Crystal record: Sr5V2InO10 (I4/mmm)

The starting structure is that of Sr5Ni2BiO10 (I4/mmm), with Ni replaced by V, and Bi replaced by In.

Method
VASP relaxed the atoms and the lattice in PBE+U, with PBE PAW potentials (O, V_pv, Sr_sv, In_d), a 520 eV cutoff, Gaussian smearing of 0.05 eV, U = 3.25 eV on V d and 4×4×4 k-points along the computed cell's own vectors. r2SCAN was run once at that geometry, with no U, from the same starting spins. The spins are collinear and spin–orbit coupling is left out, so no moment has an orbital part. An atom's moment is the part within a sphere round it, so the atoms' moments needn't add up to the cell's. In a test, such moments on V to Ni lay typically 0.2 to 0.4 μB from measured ordered moments. In a test, a search of spin orders like the one below ended with antiparallel spins for three in four known antiferromagnets, and with parallel ones for seven in eight ferromagnets.

Computing times, on virtual CPUs of a shared Intel Xeon server
Method | k-points | Work | Runs | Total CPU time
PBE+U (VASP) | 4×4×4 | 1 cell of 18 atoms, relaxed | 5 | 2.7 h
r2SCAN (VASP) | 4×4×4 | 1 cell of 18 atoms, fixed geometry | 1 | 24 min
A total includes any relaxation, mostly from another method's geometry, and further runs for band edges, spin states, other properties or references, whose cells and meshes can differ.

A machine-learned potential finds that the relaxed structure, once disturbed, distorts and gains about 32 meV per atom or more. In a metal, r2SCAN tends to overstate moments. The PBE+U formation energy is against the pure elements, each relaxed by the same method but with no U on V. It includes the fitted corrections of Wang et al. (2021) that the Materials Project uses: −0.687 eV for each O and −1.700 eV for each V. In a test on known compounds, such values lay typically 0.05 eV per atom from measured enthalpies, and over 0.18 in one case of ten. It doesn't show whether the crystal is stable against other compounds.

Structure
The crystal is tetragonal (I4/mmm). Its 18-atom cell in POSCAR format:
Sr5V2InO10
1.0
0 -5.4024 0
-5.4024 0 0
2.7012 -2.7012 -8.9621
O V Sr In
10 2 5 1
Direct
0.5 0 0.5
0 0.5 0.5
0.5 0.5 0.5
0 0 0.5
0.8662 0.1338 0.2676
0.1338 0.8662 0.7324
0.3839 0.6161 0.2322
0.6161 0.3839 0.7678
0 0.5 0
0.5 0 0
0.2438 0.7562 0.5125
0.7562 0.2438 0.4875
0 0 0
0.3581 0.1419 0.2837
0.8581 0.6419 0.2837
0.6419 0.8581 0.7163
0.1419 0.3581 0.7163
0.5 0.5 0

Spin moments in μB, in the same order of atoms:
PBE+U: −0.06 −0.06 −0.06 −0.06 0.00 0.00 0.01 0.01 0.00 0.00 1.47 1.47 0.00 0.00 0.00 0.00 0.00 0.01
r2SCAN: −0.05 −0.05 −0.05 −0.05 0.02 0.02 0.01 0.01 0.00 0.00 1.41 1.41 0.00 0.00 0.00 0.00 0.00 0.02

Results
Net spin moment of the 18-atom cell: PBE+U gives 2.97 μB, r2SCAN gives 2.95 μB
Formation energy: PBE+U gives −2.798 eV/atom
Volume: PBE+U gives 14.53 Å³ per atom

In PBE+U the state given has parallel spins, and no gap or one of under 0.1 eV. Its spins started with sizes of 3 μB on V. The crystal was first relaxed from a start with parallel spins, and one other pattern of signs was then tried at that geometry. The first state is the one given. The other had antiparallel spins that cancel, and lay 205 meV per atom of V above it. An order that wasn't tried may lie lower. The relaxation kept the symmetry of the atoms and their starting spins. Any distortions of under 0.02 Å were then averaged out.